Relaxed structures: Be2CdS2Se

In Be2CdS2Se, a fraction x of the Be atoms was replaced by Zn. Every composition used one cell of 12 atoms with 4 of these sites, and the atoms and the lattice relaxed.

Be2CdS2Se (Cmc21), relaxed in LDA (VASP):
{"group": "Cmc2_1", "cell": {"a": 11.171, "b": 6.332, "c": 5.92}, "sites": [["Be", "8b", 0.1799, 0.153, 0.9992], ["Cd", "4a", 0, 0.3119, 0.5253], ["S", "8b", 0.1941, 0.1458, 0.6443], ["Se", "4a", 0, 0.2808, 0.0874]]}

Be2CdS2Se (Cmc21), relaxed in HSE06 (our DFT code):
{"group": "Cmc2_1", "cell": {"a": 11.35, "b": 6.42, "c": 5.981}, "sites": [["Be", "8b", 0.1801, 0.1528, 0.9995], ["Cd", "4a", 0, 0.312, 0.5263], ["S", "8b", 0.1945, 0.1456, 0.644], ["Se", "4a", 0, 0.2797, 0.0867]]}

Be2CdS2Se (Cmc21), relaxed in SCAN0 (VASP):
{"group": "Cmc2_1", "cell": {"a": 11.321, "b": 6.396, "c": 5.969}, "sites": [["Be", "8b", 0.1799, 0.153, 0.9992], ["Cd", "4a", 0, 0.313, 0.5268], ["S", "8b", 0.1942, 0.1459, 0.6434], ["Se", "4a", 0, 0.2798, 0.0878]]}

Be3ZnCd2S4Se2 (P1), relaxed in PBEsol (our DFT code):
12
Lattice="5.7166 -3.2512 0.0039 5.7109 3.2411 0.0089 0.0067 0.0047 6.0765" pbc="T T T"
Be 9.37 -1.001 0.018
Cd 5.717 -1.238 0.129
Se 5.597 1.327 0.573
S 9.344 0.866 0.938
S 2.186 1.093 0.931
Be 2.063 1.045 3.042
Be 9.415 0.967 3.049
Cd 5.681 1.2 3.201
Se 5.727 -1.417 3.604
S 2.211 -0.947 3.744
S 9.223 -0.942 3.956
Zn 2.062 -0.991 6.055

Be3ZnCd2S4Se2 (P1), relaxed in HSE06 (our DFT code):
12
Lattice="5.7697 -3.2783 0.0036 5.7614 3.2638 0.0092 0.0068 0.0052 6.1135" pbc="T T T"
Be 9.454 -1.012 0.026
Cd 5.77 -1.248 0.131
Se 5.639 1.335 0.573
S 9.433 0.865 0.946
S 2.207 1.109 0.94
Be 9.501 0.97 3.067
Be 2.083 1.054 3.06
Cd 5.731 1.205 3.219
Se 5.781 -1.435 3.625
S 2.237 -0.953 3.757
S 9.305 -0.951 3.982
Zn 2.079 -1.001 6.095

BeZnCdS2Se (P21), relaxed in PBEsol (our DFT code):
{"group": "P2_1", "cell": {"a": 6.607, "b": 6.183, "c": 6.66, "beta": 119.45}, "sites": [["Be", "2a", 0.0191, 0.9983, 0.3603], ["Cd", "2a", 0.3098, 0.9784, 0.9926], ["S", "2a", 0.024, 0.3429, 0.3824], ["S", "2a", 0.3164, 0.8767, 0.363], ["Se", "2a", 0.2856, 0.4021, 0.9784], ["Zn", "2a", 0.3258, 0.5018, 0.3514]]}

BeZnCdS2Se (P21), relaxed in LDA (VASP):
{"group": "P2_1", "cell": {"a": 6.55, "b": 6.14, "c": 6.601, "beta": 119.48}, "sites": [["Be", "2a", 0.0192, 0.9986, 0.3604], ["Cd", "2a", 0.31, 0.9789, 0.993], ["S", "2a", 0.0243, 0.3428, 0.3824], ["S", "2a", 0.3166, 0.8761, 0.3635], ["Se", "2a", 0.2857, 0.4021, 0.9787], ["Zn", "2a", 0.3258, 0.5017, 0.3515]]}

BeZnCdS2Se (P21), relaxed in HSE06 (our DFT code):
{"group": "P2_1", "cell": {"a": 6.67, "b": 6.228, "c": 6.724, "beta": 119.36}, "sites": [["Be", "2a", 0.0189, 0.9976, 0.3606], ["Cd", "2a", 0.3101, 0.9785, 0.9922], ["S", "2a", 0.0228, 0.3423, 0.3824], ["S", "2a", 0.315, 0.8782, 0.3623], ["Se", "2a", 0.285, 0.4023, 0.9768], ["Zn", "2a", 0.3257, 0.5013, 0.3509]]}

BeZnCdS2Se (P21), relaxed in SCAN0 (VASP):
{"group": "P2_1", "cell": {"a": 6.622, "b": 6.192, "c": 6.691, "beta": 119.32}, "sites": [["Be", "2a", 0.019, 0.9984, 0.3593], ["Cd", "2a", 0.3081, 0.9762, 0.9896], ["S", "2a", 0.0254, 0.3437, 0.3843], ["S", "2a", 0.3168, 0.8779, 0.3624], ["Se", "2a", 0.2854, 0.4016, 0.9785], ["Zn", "2a", 0.3257, 0.5024, 0.3499]]}

BeZn3Cd2S4Se2 (P1), relaxed in PBEsol (our DFT code):
12
Lattice="5.8866 -3.3686 0.013 5.8756 3.349 0.0068 0.0105 -0.0058 6.3121" pbc="T T T"
Be 9.689 -1.073 0.029
Cd 5.889 -1.236 0.143
Se 5.759 1.356 0.661
S 9.636 0.884 0.83
S 2.238 1.12 0.819
Zn 2.123 1.081 3.145
Zn 9.696 0.982 3.157
Cd 5.841 1.244 3.276
Se 5.895 -1.304 3.825
S 2.122 -1.06 3.994
S 9.655 -1.066 4.22
Zn 2.082 -1.073 6.315

BeZn3Cd2S4Se2 (P1), relaxed in HSE06 (our DFT code):
12
Lattice="5.9565 -3.4077 0.0144 5.9423 3.3826 0.0075 0.0116 -0.0065 6.3717" pbc="T T T"
Zn 2.092 -1.084 0.004
Be 9.802 -1.09 0.033
Cd 5.959 -1.248 0.141
Se 5.816 1.365 0.671
S 9.754 0.882 0.833
S 2.265 1.14 0.82
Zn 9.812 0.988 3.193
Zn 2.146 1.095 3.179
Cd 5.907 1.253 3.307
Se 5.965 -1.314 3.863
S 2.142 -1.077 4.026
S 9.775 -1.086 4.27

Zn2CdS2Se (Cmc21), relaxed in LDA (VASP):
{"group": "Cmc2_1", "cell": {"a": 11.82, "b": 6.771, "c": 6.375}, "sites": [["Cd", "4a", 0, 0.3172, 0.5179], ["S", "8b", 0.1795, 0.156, 0.6373], ["Se", "4a", 0, 0.308, 0.1092], ["Zn", "8b", 0.1761, 0.1576, 0.9991]]}
